Relaxed structures: MgCdZn2O4

In MgCdZn2O4, one Zn atom in 8 (site 2 of 2) was replaced by B or Ga. All runs used one cell of 32 atoms, in which the atoms and the lattice relaxed.

B substituting for Zn (site 2 of 2) in MgCdZn2O4 (Pm), 1 in 8, relaxed in PBEsol (Quantum ESPRESSO):
32
Lattice="-5.3118 0 5.6635 5.3623 0 5.7085 5.337 6.5056 0.0225" pbc="T T T"
O -0.764 0 0.929
Mg 2.685 3.243 0.988
O 2.008 1.582 1.76
Zn 0.052 1.539 1.887
Zn 5.389 4.967 1.91
O 4.862 1.677 3.75
Cd 2.669 1.535 3.808
Cd 2.831 4.894 3.777
O -0.302 1.26 4.014
O 5.035 5.246 4.037
O -3.417 0 4.835
B 0.098 0 4.797
Zn 0.056 3.215 4.803
Zn 5.393 3.29 4.825
O 1.993 3.252 4.885
O 1.562 0 4.97
O -0.542 0 6.209
Mg -2.567 0 6.543
Mg 2.611 0 6.638
O 4.696 3.199 6.708
O -0.641 3.306 6.685
Mg 2.71 3.263 6.674
O 2.033 4.924 7.446
Zn 0.07 1.633 7.486
O 2.02 1.636 7.475
Zn 5.407 4.872 7.509
O 7.357 4.87 7.497
O 4.887 4.829 9.436
Cd 2.856 1.611 9.463
Cd 2.695 4.971 9.494
Zn 0.033 0 10.418
O 2.018 3.254 10.571

Ga substituting for Zn (site 2 of 2) in MgCdZn2O4 (Pm), 1 in 8, relaxed in PBEsol (Quantum ESPRESSO):
32
Lattice="-5.3368 0 5.7829 5.387 0 5.8282 5.3619 6.6064 0.0227" pbc="T T T"
O -0.685 0 0.967
Mg 2.685 3.298 0.995
O 2.005 1.644 1.809
Zn 0.034 1.635 1.883
Zn 5.396 4.971 1.906
Cd 2.747 1.651 3.842
Cd 2.698 4.941 3.836
O -0.408 1.567 3.909
O 4.954 5.039 3.932
Ga 0.045 0 4.877
Zn 0.041 3.314 4.908
Zn 5.403 3.293 4.931
O -3.363 0 4.982
O 1.899 0 5.019
O 1.986 3.286 5.011
O -0.624 0 6.668
Mg -2.658 0 6.769
Mg 2.711 0 6.801
O -0.653 3.315 6.799
Mg 2.71 3.308 6.8
O 4.709 3.292 6.822
O 2.032 1.65 7.596
O 2.03 4.963 7.615
O 7.394 4.957 7.619
Zn 0.068 1.679 7.703
Zn 5.429 4.927 7.725
O -0.388 1.658 9.649
Cd 2.723 1.665 9.642
Cd 2.772 4.956 9.647
O 4.974 4.948 9.672
Zn 0.077 0 10.687
O 2.011 3.321 10.817
